Relaxed structures: In4Te2SeS

One point defect at a time was put into In4Te2SeS: S-on-Se antisite; Te vacancy (site 2 of 2). The perfect cell has 32 atoms. Its lattice was held, and the atoms relaxed.

In4Te2SeS (P3m1), relaxed in PBE+D3(BJ) (VASP):
{"group": "P3m1", "cell": {"a": 4.145, "c": 16.989}, "sites": [["In", "1a", 0, 0, 0.1665], ["In", "1a", 0, 0, 0.3302], ["In", "1c", "2/3", "1/3", 0.6592], ["In", "1c", "2/3", "1/3", 0.8233], ["S", "1a", 0, 0, 0.5988], ["Se", "1c", "2/3", "1/3", 0.094], ["Te", "1a", 0, 0, 0.9106], ["Te", "1c", "2/3", "1/3", 0.4175]]}

A neutral S-on-Se antisite in In4Te2SeS (P3m1), 32-atom cell, relaxed in PBE+D3(BJ) (VASP):
{"group": "P3m1", "cell": {"a": 8.289, "c": 16.989}, "sites": [["In", "1a", 0, 0, 0.1765], ["In", "1a", 0, 0, 0.3407], ["In", "1c", "2/3", "1/3", 0.6705], ["In", "1c", "2/3", "1/3", 0.8341], ["In", "3d", 0.0001, 0.5001, 0.3404], ["In", "3d", 0.0005, 0.5003, 0.1761], ["In", "3d", 0.164, 0.3279, 0.8349], ["In", "3d", 0.1659, 0.3317, 0.6709], ["S", "1a", 0, 0, 0.8984], ["S", "1c", "2/3", "1/3", 0.4009], ["S", "3d", 0.1667, 0.3334, 0.401], ["Se", "3d", 0.5, 0.0001, 0.9064], ["Te", "1a", 0, 0, 0.5825], ["Te", "1c", "2/3", "1/3", 0.0892], ["Te", "3d", 0.0007, 0.5003, 0.5839], ["Te", "3d", 0.1663, 0.3326, 0.0887]]}

A neutral Te vacancy (site 2 of 2) in In4Te2SeS (P3m1), 32-atom cell, relaxed in PBE+D3(BJ) (VASP):
{"group": "P3m1", "cell": {"a": 8.289, "c": 16.989}, "sites": [["In", "1a", 0, 0, 0.6699], ["In", "1a", 0, 0, 0.8338], ["In", "1b", "1/3", "2/3", 0.1728], ["In", "1b", "1/3", "2/3", 0.3365], ["In", "3d", 0.2854, 0.1427, 0.1716], ["In", "3d", 0.3251, 0.1625, 0.3389], ["In", "3d", 0.5, 0, 0.8364], ["In", "3d", 0.5001, 0.0002, 0.6721], ["S", "1a", 0, 0, 0.4072], ["S", "3d", 0.5002, 0.0005, 0.3963], ["Se", "1b", "1/3", "2/3", 0.9086], ["Se", "3d", 0.3305, 0.1652, 0.9087], ["Te", "1b", "1/3", "2/3", 0.5843], ["Te", "3d", 0.335, 0.1675, 0.5839], ["Te", "3d", 0.5033, 0.0067, 0.0913]]}
